CoTeI (P21/m)

The starting structure is a calculated one from the Alexandria database (agm005610241).

We optimised the atoms and lattice with plane-wave r2SCAN+rVV10 in VASP, keeping the symmetry. We then ran the hybrid HSE06 (VASP) and TASK (VASP) on the result. For comparison we relaxed it with rev-vdW-DF2 (VASP).

Computing times, on virtual CPUs of a shared Intel Xeon server
Method | k-points | One run
r2SCAN+rVV10 (VASP) | 4×7×5 | not given
rev-vdW-DF2 (VASP) | 4×7×5 | not given
SCAN (VASP) | 4×7×5 | not given
TASK (VASP) | 4×7×5 | not given
HSE06 (VASP) | 3×4×3 | not given
PBEsol+DMFT (w2dynamics) | 10×6×6 | 7.7 min on 8 CPUs
One run is the wall time to compute the 6-atom cell from scratch, at fixed geometry with those k-points, plus any analysis of its bands, orbitals and charges, which differs between methods. Semilocal runs correct the energies, forces and stresses of HSE06 (VASP) for a coarse k-mesh, and a single run's time leaves them out. DMFT's k-points and times are for primitive cells, which can have fewer atoms, and one run covers its bands and all the iterations of its loop.

The properties listed below are for a state with no moment on Co. Spin-orbit coupling is left out of the properties listed below, though the crystal holds I and Te. The formation energy's elemental references include the I2 molecule. TASK is a meta-GGA for band gaps, whose exchange depends strongly on the kinetic energy density, with LDA correlation. The HSE06 k-mesh is coarse, which can put its gap about 0.05 eV off.

{"space_group": "P21/m (No. 11)", "abc_angstrom": [6.287, 3.742, 6.657], "angles": [90, 91.54, 90], "sites": [["Co", "2e", 0.501, 0.25, 0.2454], ["Te", "2e", 0.2952, 0.25, 0.9175], ["I", "2e", 0.2645, 0.75, 0.4121]]}

Co has 3 I at 2.65 to 2.68 and 3 Te at 2.51 to 2.53 Å.

Method | Band gap (eV) | Formation energy (eV/atom) | Volume per atom (Å³) | Harmonic-mean hole mass (m_e)
r2SCAN+rVV10 | 0.54 | −0.288 | 26.09 | 1.24
HSE06 | 1.02 | n/a | n/a | 0.92
rev-vdW-DF2 | 0.15 | −0.301 | 25.29 | n/a
TASK | 0.74 | n/a | n/a | 1.32

In r2SCAN+rVV10 the gap is indirect; the valence edge is mainly Co d, I p and Te p; the conduction edge is mainly Co d. Dynamical mean-field theory (PBEsol+DMFT in w2dynamics; U = 8.1 eV and J = 0.88 eV on Co d; a static U of 3 eV on I p and 2 eV on Te p) describes the paramagnet at 600 K. Such results depend on U and J, and a gap is typically 0.6 eV off. The paramagnet is an insulator, whose states are 73% Co d just below the gap and 47% just above. It has a gap of about 0.4 eV and no large unscreened d moment.